Al6ScInN8 (R-3m)

Al6ScInN8 was built from Y6ScInN8 (R-3m; itself made from Y3ScN4 by substitution) by replacing Y by Al.

Method
VASP relaxed the cell in PBE, with PBE PAW potentials (N, Al, Sc_sv, In_d), a 520 eV cutoff, Gaussian smearing of 0.02 eV. That geometry also served for r2SCAN+rVV10 (VASP). A copy was also relaxed with the machine-learned potential SevenNet-0+D3(BJ).

Computing times, on virtual CPUs of a shared server
Method | k-points | One run
PBE (VASP) | 9×9×9 | 3.5 min on 4 CPUs
r2SCAN+rVV10 (VASP) | 9×9×9 | 13 min on 6 CPUs
SevenNet-0+D3(BJ) | n/a | under 1 s on 1 CPU
One run is the wall time to compute the 16-atom cell from scratch, at fixed geometry with those k-points, plus any analysis of its bands, orbitals and charges, which differs between methods.

Properties
Property | PBE | SevenNet-0+D3(BJ) | r2SCAN+rVV10
Band gap (eV) | 1.36 | n/a | 1.76
Formation energy (eV/atom) | −1.031 | −1.217 | n/a
Volume per atom (Å³) | 9.39 | 9.09 | n/a
Bulk modulus (GPa) | n/a | 222 | n/a

In PBE the gap is indirect; the valence edge is mainly N p; the conduction edge is mainly Sc d.

Stability
At 0 K, SevenNet-0+D3(BJ) finds no imaginary vibration in a supercell of 64 atoms.

Structure
The crystal is trigonal (R-3m). Its primitive cell in POSCAR format:
Al6ScInN8
1.0
2.9783 0 0
-1.4892 -2.5793 0
0 1.7195 -19.5567
N Sc Al In
8 1 6 1
Direct
0.8103 0.6205 0.4308
0.9356 0.8712 0.8068
0.6921 0.3843 0.0764
0.5624 0.1249 0.6873
0.3079 0.6157 0.9236
0.4376 0.8751 0.3127
0.1897 0.3795 0.5692
0.0644 0.1288 0.1932
0.5 0 0.5
0.8758 0.7515 0.6273
0.751 0.502 0.2529
0.6223 0.2445 0.8668
0.3777 0.7555 0.1332
0.249 0.498 0.7471
0.1242 0.2485 0.3727
0 0 0